Hexagonal TiWAlB from first principles

TiWAlB was built from TiWAlC (P-6m2; itself made from Nb2AlC by substitution) by replacing C by B.

The geometry is from PBEsol (420 eV cutoff) under symmetry constraints. Values from the machine-learned potential MACE-MPA-0 follow a separate relaxation.

Computing times, on virtual CPUs of a shared Intel Xeon (Granite Rapids) server
Method | k-points | One run
PBEsol | 13×13×3 | 63 s on 1 CPU
r2SCAN | 13×13×3 | 46 s on 1 CPU
MACE-MPA-0 | n/a | under 1 s on 1 CPU
One run is the wall time to compute the 8-atom cell from scratch, at fixed geometry with those k-points, plus any analysis of its bands, orbitals and charges, which differs between methods.

The resistivity is only the part that phonons cause in a perfect, ordered crystal, by the Boltzmann equation with harmonic phonons and no thermal expansion. In tests, half of 39 compounds measured 1.2 to 2 times PBEsol's, in part from their defects. A third measured more, carbides often several times as much, and a few somewhat less. Spin-orbit coupling is left out, and can matter with W: in tests with Ta, W, Re, Ir and Pt, leaving it out put the resistivity 4 to 36% low. The mean over directions is the inverse of the mean conductivity, and is near a polycrystal's value.

The crystal is hexagonal (P-6m2). Its primitive cell in fractional coordinates:
a, b, c = 3.04, 3.04, 13.752 Å; α, β, γ = 90°, 90°, 120°
B 0 0 0.7541
B 0 0 0.2459
Al 0.3333 0.6667 0.5
Al 0.6667 0.3333 0
Ti 0.6667 0.3333 0.3363
Ti 0.6667 0.3333 0.6637
W 0.3333 0.6667 0.8453
W 0.3333 0.6667 0.1547

At 0 K, PBEsol finds no imaginary vibration in a supercell of 144 atoms.

Property | PBEsol | MACE-MPA-0
Formation energy (eV/atom) | −0.382 | −0.332
Volume per atom (Å³) | 13.76 | 14.16
Resistivity from phonons at 300 K (mean over directions), in μΩ cm | 36.5 | n/a
Bulk modulus (GPa) | 170 | 141

It has no band gap in PBEsol, and the states at the Fermi level are mainly Ti d and W d.